Relaxed structures: Cu2NI

One point defect at a time was put into Cu2NI: N vacancy; Cu vacancy. The perfect cell has 36 atoms. Its lattice was held, and the atoms relaxed.

Cu2NI (I-4m2), relaxed in LDA (VASP):
{"group": "I-4m2", "cell": {"a": 3.541, "c": 11.945}, "sites": [["Cu", "4f", 0, 0.5, 0.5336], ["I", "2d", 0, 0.5, 0.75], ["N", "2b", 0, 0, 0.5]]}

A neutral N vacancy in Cu2NI (I-4m2), 36-atom cell, relaxed in LDA (VASP):
{"group": "I-4m2", "cell": {"a": 10.623, "c": 11.945}, "sites": [["Cu", "4e", 0, 0, 0.2195], ["Cu", "8i", 0, 0.3334, 0.2129], ["Cu", "8i", 0, 0.3431, 0.778], ["Cu", "16j", 0.1666, 0.1693, 0.717], ["I", "2a", 0, 0, 0], ["I", "8g", 0.1666, 0.1666, 0.5], ["I", "8i", 0, 0.3359, 0.9953], ["N", "8h", 0.1662, 0.3338, 0.25], ["N", "8i", 0, 0.1701, 0.7477]]}

A neutral Cu vacancy in Cu2NI (I-4m2), 36-atom cell, relaxed in LDA (VASP):
{"group": "Imm2", "cell": {"a": 10.623, "b": 10.623, "c": 11.945}, "sites": [["Cu", "2b", 0, 0.5, 0.53], ["Cu", "4c", 0.1665, 0, 0.4439], ["Cu", "4c", 0.1668, 0, 0.01], ["Cu", "4d", 0, 0.165, 0.9437], ["Cu", "4d", 0, 0.1669, 0.512], ["Cu", "8e", 0.1619, 0.336, 0.0092], ["Cu", "8e", 0.1659, 0.3343, 0.4462], ["I", "2b", 0, 0.5, 0.7452], ["I", "4c", 0.1704, 0, 0.2279], ["I", "4d", 0, 0.1679, 0.7276], ["I", "8e", 0.1657, 0.3347, 0.2282], ["N", "2a", 0, 0, 0.4755], ["N", "4c", 0.1699, 0.5, 0.9817], ["N", "4d", 0, 0.3357, 0.4835], ["N", "8e", 0.1665, 0.168, 0.9773]]}
